Relaxed structures: Fe2CoNi4

In Fe2CoNi4, every Fe atom was replaced by Mn, Ru or Pd. Each began in the structure of Fe2CoNi4, and the atoms and the lattice relaxed within its symmetry.

Ru2CoNi4 (Imm2), spin-polarized, relaxed in r2SCAN (doubtful):
{"group": "Imm2", "cell": {"a": 2.528, "b": 3.609, "c": 17.658}, "sites": [["Co", "2a", 0, 0, 0.1397], ["Ni", "2a", 0, 0, 0.003], ["Ni", "2a", 0, 0, 0.2864], ["Ni", "2a", 0, 0, 0.4311], ["Ni", "2a", 0, 0, 0.5687], ["Ru", "2a", 0, 0, 0.7126], ["Ru", "2a", 0, 0, 0.8585]]}

Pd2CoNi4 (Imm2), spin-polarized, relaxed in r2SCAN:
{"group": "Imm2", "cell": {"a": 2.59, "b": 3.568, "c": 18.11}, "sites": [["Co", "2a", 0, 0, 0.1341], ["Ni", "2a", 0, 0, 0.0026], ["Ni", "2a", 0, 0, 0.2864], ["Ni", "2a", 0, 0, 0.4367], ["Ni", "2a", 0, 0, 0.569], ["Pd", "2a", 0, 0, 0.7098], ["Pd", "2a", 0, 0, 0.8615]]}

Pd2CoNi4 (Imm2), held on the lattice of Fe2CoNi4, spin-polarized, relaxed in PBEsol:
{"group": "Imm2", "cell": {"a": 2.453, "b": 3.498, "c": 17.331}, "sites": [["Co", "2a", 0, 0, 0.1354], ["Ni", "2a", 0, 0, 0.003], ["Ni", "2a", 0, 0, 0.2859], ["Ni", "2a", 0, 0, 0.4356], ["Ni", "2a", 0, 0, 0.5691], ["Pd", "2a", 0, 0, 0.71], ["Pd", "2a", 0, 0, 0.8611]]}

Pd2CoNi4 (Imm2), held on the lattice of Fe2CoNi4, spin-polarized, relaxed in r2SCAN:
{"group": "Imm2", "cell": {"a": 2.476, "b": 3.495, "c": 17.702}, "sites": [["Co", "2a", 0, 0, 0.1343], ["Ni", "2a", 0, 0, 0.0027], ["Ni", "2a", 0, 0, 0.2862], ["Ni", "2a", 0, 0, 0.4366], ["Ni", "2a", 0, 0, 0.5691], ["Pd", "2a", 0, 0, 0.7098], ["Pd", "2a", 0, 0, 0.8614]]}
